Relaxed structures: GaAlSb2

In GaAlSb2, one Al atom in 12 (site 1 of 3) was replaced by Mg or Sn. All runs used one cell of 48 atoms, in which the atoms and the lattice relaxed.

Mg substituting for Al (site 1 of 3) in GaAlSb2 (P3m1), 1 in 12, relaxed in PBEsol:
{"group": "P3m1", "cell": {"a": 8.687, "c": 21.292}, "sites": [["Al", "1b", "1/3", "2/3", 0.5005], ["Al", "1c", "2/3", "1/3", 0.3304], ["Al", "3d", 0.1667, 0.3334, 0.3328], ["Al", "3d", 0.3369, 0.1684, 0.4993], ["Al", "3d", 0.5019, 0.0038, 0.6659], ["Ga", "1a", 0, 0, 0.1661], ["Ga", "1b", "1/3", "2/3", 0.0025], ["Ga", "1c", "2/3", "1/3", 0.8334], ["Ga", "3d", 0.1667, 0.3335, 0.8356], ["Ga", "3d", 0.3334, 0.1667, 0.0001], ["Ga", "3d", 0.5001, 0.0003, 0.1661], ["Mg", "1a", 0, 0, 0.6693], ["Sb", "1a", 0, 0, 0.2906], ["Sb", "1a", 0, 0, 0.7981], ["Sb", "1b", "1/3", "2/3", 0.1259], ["Sb", "1b", "1/3", "2/3", 0.626], ["Sb", "1c", "2/3", "1/3", 0.4545], ["Sb", "1c", "2/3", "1/3", 0.9582], ["Sb", "3d", 0.0008, 0.5004, 0.2902], ["Sb", "3d", 0.0008, 0.5004, 0.7924], ["Sb", "3d", 0.1666, 0.3332, 0.458], ["Sb", "3d", 0.168, 0.336, 0.9599], ["Sb", "3d", 0.3335, 0.1668, 0.1245], ["Sb", "3d", 0.3386, 0.1693, 0.6232]]}

Sn substituting for Al (site 1 of 3) in GaAlSb2 (P3m1), 1 in 12, relaxed in PBEsol (doubtful):
{"group": "P3m1", "cell": {"a": 8.737, "c": 21.261}, "sites": [["Al", "1b", "1/3", "2/3", 0.499], ["Al", "1c", "2/3", "1/3", 0.3296], ["Al", "3d", 0.0044, 0.5022, 0.6701], ["Al", "3d", 0.1667, 0.3334, 0.3308], ["Al", "3d", 0.334, 0.167, 0.4969], ["Ga", "1a", 0, 0, 0.1645], ["Ga", "1b", "1/3", "2/3", 0.0004], ["Ga", "1c", "2/3", "1/3", 0.8362], ["Ga", "3d", 0.0001, 0.5, 0.1643], ["Ga", "3d", 0.1692, 0.3383, 0.8365], ["Ga", "3d", 0.3335, 0.1668, 0.9999], ["Sb", "1a", 0, 0, 0.2899], ["Sb", "1a", 0, 0, 0.8011], ["Sb", "1b", "1/3", "2/3", 0.1247], ["Sb", "1b", "1/3", "2/3", 0.6249], ["Sb", "1c", "2/3", "1/3", 0.4554], ["Sb", "1c", "2/3", "1/3", 0.9604], ["Sb", "3d", 0.0006, 0.5003, 0.2896], ["Sb", "3d", 0.1668, 0.3336, 0.9608], ["Sb", "3d", 0.1671, 0.3341, 0.457], ["Sb", "3d", 0.3332, 0.1666, 0.1246], ["Sb", "3d", 0.3516, 0.1758, 0.623], ["Sb", "3d", 0.5007, 0.0013, 0.7948], ["Sn", "1a", 0, 0, 0.6683]]}
